Relaxed structures: Mn2Fe5Co

In Mn2Fe5Co, one Co atom in 4 was replaced by Ru or Au. All runs used one cell of 32 atoms, in which the atoms and the lattice relaxed.

Mn2Fe5Co (I4/mmm), spin-polarized, relaxed in LDA (our DFT code):
{"group": "I4/mmm", "cell": {"a": 5.526, "c": 5.436}, "sites": [["Co", "2a", 0, 0, 0], ["Fe", "2b", 0, 0, 0.5], ["Fe", "8f", 0.25, 0.25, 0.25], ["Mn", "4c", 0, 0.5, 0]]}

Ru substituting for Co in Mn2Fe5Co (I4/mmm), 1 in 4, spin-polarized, relaxed in r2SCAN (our DFT code):
{"group": "I4/mmm", "cell": {"a": 8.258, "c": 11.708}, "sites": [["Co", "2b", 0, 0, 0.5], ["Co", "4d", 0, 0.5, 0.25], ["Fe", "4c", 0, 0.5, 0], ["Fe", "4e", 0, 0, 0.2494], ["Fe", "16n", 0, 0.2487, 0.3754], ["Fe", "16n", 0, 0.2567, 0.1283], ["Mn", "8f", 0.25, 0.25, 0.25], ["Mn", "8h", 0.2475, 0.2475, 0], ["Ru", "2a", 0, 0, 0]]}

Ru substituting for Co in Mn2Fe5Co (I4/mmm), 1 in 4, spin-polarized, relaxed in PBEsol (VASP):
{"group": "I4/mmm", "cell": {"a": 7.934, "c": 11.081}, "sites": [["Co", "2b", 0, 0, 0.5], ["Co", "4d", 0, 0.5, 0.25], ["Fe", "4c", 0, 0.5, 0], ["Fe", "4e", 0, 0, 0.2508], ["Fe", "16n", 0, 0.2495, 0.3756], ["Fe", "16n", 0, 0.2539, 0.1276], ["Mn", "8f", 0.25, 0.25, 0.25], ["Mn", "8h", 0.2494, 0.2494, 0], ["Ru", "2a", 0, 0, 0]]}

Ru substituting for Co in Mn2Fe5Co (I4/mmm), 1 in 4, spin-polarized, relaxed in LDA (our DFT code):
{"group": "I4/mmm", "cell": {"a": 7.827, "c": 10.955}, "sites": [["Co", "2b", 0, 0, 0.5], ["Co", "4d", 0, 0.5, 0.25], ["Fe", "4c", 0, 0.5, 0], ["Fe", "4e", 0, 0, 0.2507], ["Fe", "16n", 0, 0.2495, 0.3757], ["Fe", "16n", 0, 0.2544, 0.1279], ["Mn", "8f", 0.25, 0.25, 0.25], ["Mn", "8h", 0.2493, 0.2493, 0], ["Ru", "2a", 0, 0, 0]]}

Au substituting for Co in Mn2Fe5Co (I4/mmm), 1 in 4, spin-polarized, relaxed in PBEsol (VASP):
{"group": "I4/mmm", "cell": {"a": 7.984, "c": 11.064}, "sites": [["Au", "2a", 0, 0, 0], ["Co", "2b", 0, 0, 0.5], ["Co", "4d", 0, 0.5, 0.25], ["Fe", "4c", 0, 0.5, 0], ["Fe", "4e", 0, 0, 0.2497], ["Fe", "16n", 0, 0.2483, 0.3756], ["Fe", "16n", 0, 0.2599, 0.1302], ["Mn", "8f", 0.25, 0.25, 0.25], ["Mn", "8h", 0.25, 0.25, 0.5]]}

Au substituting for Co in Mn2Fe5Co (I4/mmm), 1 in 4, spin-polarized, relaxed in LDA (our DFT code):
{"group": "I4/mmm", "cell": {"a": 7.874, "c": 10.939}, "sites": [["Au", "2a", 0, 0, 0], ["Co", "2b", 0, 0, 0.5], ["Co", "4d", 0, 0.5, 0.25], ["Fe", "4c", 0, 0.5, 0], ["Fe", "4e", 0, 0, 0.2495], ["Fe", "16n", 0, 0.2479, 0.376], ["Fe", "16n", 0, 0.2609, 0.1305], ["Mn", "8f", 0.25, 0.25, 0.25], ["Mn", "8h", 0.2496, 0.2496, 0]]}

Au substituting for Co in Mn2Fe5Co (I4/mmm), 1 in 4, spin-polarized, relaxed in r2SCAN (our DFT code, second run):
{"group": "I4/mmm", "cell": {"a": 8.279, "c": 11.684}, "sites": [["Au", "2a", 0, 0, 0], ["Co", "2b", 0, 0, 0.5], ["Co", "4d", 0, 0.5, 0.25], ["Fe", "4c", 0, 0.5, 0], ["Fe", "4e", 0, 0, 0.2488], ["Fe", "16n", 0, 0.2466, 0.3745], ["Fe", "16n", 0, 0.2628, 0.1326], ["Mn", "8f", 0.25, 0.25, 0.25], ["Mn", "8h", 0.2471, 0.2471, 0]]}
